Computed properties of Rh2Pd3Pt3 (C222)

Rh2Pd3Pt3 was modelled from RhPt3 (I4/mmm) by replacing 50% of the Pt by Ir in an ordered pattern, then replacing Ir by Pd.

How was it computed?
Our DFT code relaxed the cell in r2SCAN, with our DFT code's soft PAW datasets, plane waves to 500 eV, Gaussian smearing of 0.1 eV. That geometry also served for the hybrid HSE06 (our DFT code). A copy was also relaxed with PBEsol (our DFT code) and the machine-learned potential PET-OMAD-S.

Computing times, on virtual CPUs of a shared AMD EPYC server
Method | k-points | One run
r2SCAN (our DFT code) | 9×9×7 | 2.8 min on 1 CPU
r2SCAN (GPAW) | 9×9×7 | not given
PBEsol (our DFT code) | 9×9×7 | 97 s on 1 CPU
OFR2 (VASP) | 9×9×7 | not given
r2SCAN+SOC (our DFT code) | 9×9×7 | 2.6 min on 2 CPUs
HSE06 (our DFT code) | 7×7×6 | 77 s on 6 CPUs
HISS (our DFT code) | 7×7×6 | 88 s on 6 CPUs
PET-OMAD-S | n/a | under 1 s on 1 CPU
One run is the wall time to compute the 8-atom cell from scratch, at fixed geometry with those k-points, plus any analysis of its bands, orbitals and charges, which differs between methods.

HSE06 tends to make a metal's bands too wide and its moments too large, so a GGA is often nearer to measurement. The density of states is a broadened average over interpolated bands, and can be 20% or more from the value at the Fermi level itself.

Where are the atoms?
The crystal is orthorhombic (C222). Its primitive cell in fractional coordinates:
a, b, c = 4.746, 4.746, 5.529 Å; α, β, γ = 90°, 90°, 108.99°
Rh 0 0 0
Rh 0.5 0.5 0.5
Pd 0.5 0.5 0
Pd 0.5 0 0.7508
Pd 0 0.5 0.2492
Pt 0 0 0.5
Pt 0.5 0 0.2508
Pt 0 0.5 0.7492

What does the calculation predict?
Property | r2SCAN | HSE06 | PBEsol | PET-OMAD-S
Formation energy (eV/atom) | 0.013 | n/a | 0.013 | 0.009
Volume per atom (Å³) | 14.72 | n/a | 14.44 | 14.40
Bulk modulus (GPa) | n/a | n/a | 259 | 246
Density of states at E_F (states/eV per atom) | 1.82 | 1.10 | 1.89 | n/a
Shear modulus (GPa) | n/a | n/a | 85 | 78
Debye temperature from elasticity (K) | n/a | n/a | 317 | 304
Highest phonon at Γ (cm⁻¹) | n/a | n/a | 235 | 231

It has no band gap in r2SCAN, and the states at the Fermi level are mainly Rh d, Pt d and Pd d. It has none in HSE06 or HISS either.

What is known of its stability?
At 0 K, PBEsol finds no imaginary vibration at the zone centre.